Relaxed structures: In2Ga2P3Sb

In In2Ga2P3Sb, every Ga atom was replaced by B or Al. Each began in the structure of In2Ga2P3Sb, and the atoms and the lattice relaxed within its symmetry.

In2Al2P3Sb (Amm2), held on the lattice of In2Ga2P3Sb, relaxed in PBEsol (VASP):
{"group": "Amm2", "cell": {"a": 4.085, "b": 8.261, "c": 11.723}, "sites": [["Al", "4e", 0.5, 0.2341, 0.2436], ["In", "2a", 0, 0, 0.0149], ["In", "2a", 0, 0, 0.4994], ["P", "2b", 0.5, 0, 0.3644], ["P", "4d", 0, 0.2483, 0.6353], ["Sb", "2b", 0.5, 0, 0.8635]]}
